Orthorhombic AuCu2GaS4 from first principles

AuCu2GaS4 was built from AuCu2GaS4 (I-42m) by rearranging the Cu and Au atoms into a pattern of space group Ama2.

How was it computed?
We optimised the atoms and lattice with plane-wave r2SCAN in VASP, keeping the symmetry. We then ran the hybrid HSE06 (VASP) on the result. For comparison we relaxed it with PBEsol (VASP) and the machine-learned potential PET-OMAD-S.

Computing times, on virtual CPUs of a shared AMD EPYC server
Method | k-points | One run
r2SCAN (VASP) | 5×5×4 | not given
r2SCAN (GPAW) | 5×5×4 | 17 min on 8 CPUs
PBEsol (VASP) | 5×5×4 | not given
HSE06 (VASP) | 6×6×4 | not given
PET-OMAD-S | n/a | under 1 s on 1 CPU
PBEsol+DMFT (w2dynamics) | 6×6×4 | not given
One run is the wall time to compute the 16-atom cell from scratch, at fixed geometry with those k-points, plus any analysis of its bands, orbitals and charges, which differs between methods. HSE06 (VASP) takes its exact exchange from every second k-point along each axis. DMFT's k-points and times are for primitive cells, which can have fewer atoms, and one run covers its bands and all the iterations of its loop.

The formation energy's elemental references include the S8 molecule. HSE06 tends to make a metal's bands too wide and its moments too large, so a GGA is often nearer to measurement. The density of states is a broadened average over interpolated bands, and can be 20% or more from the value at the Fermi level itself. The k-mesh alone can make changes of about 3% in the density of states, so its trend here is hardly resolved.

Where are the atoms?
Orthorhombic, Ama2 (No. 40), with a = 7.463 Å, b = 7.480 Å, c = 10.949 Å
S 4b (1/4, 0.496, 0.1238), 4b (3/4, 0.011, 0.1382), 8c (0.501, 0.237, 0.3692)
Cu 4a (0, 0, 0.5001), 4b (1/4, 0.239, 0.7512)
Au 4a (0, 0, 0.9992)
Ga 4b (1/4, 0.251, 0.2491)

What does the calculation predict?
Method | Formation energy (eV/atom) | Volume per atom (Å³) | Bulk modulus (GPa) | Density of states within 0.4 eV of E_F (states/eV per atom)
r2SCAN | −0.383 | 19.10 | n/a | 0.56
HSE06 | n/a | n/a | n/a | 0.43
PBEsol | −0.317 | 18.70 | n/a | 0.54
PET-OMAD-S | −0.325 | 18.65 | 86 | n/a

It has no band gap in r2SCAN, and the states at the Fermi level are mainly Cu d and S p. It has none in HSE06 either. Dynamical mean-field theory (PBEsol+DMFT in w2dynamics; U = 9.4 eV and J = 0.98 eV on Cu d; a static U of 3 eV on S p) describes the paramagnet at 600 K. Such results depend on U and J, and some true Mott insulators stay metals. The paramagnet is a Fermi liquid. It has a mass enhancement of 1.0 and no large unscreened d moment.

What is known of its stability?
At 0 K, PET-OMAD-S finds no imaginary vibration in a supercell of 64 atoms. In r2SCAN another ordering, of space group C2, lies 5 meV/atom lower.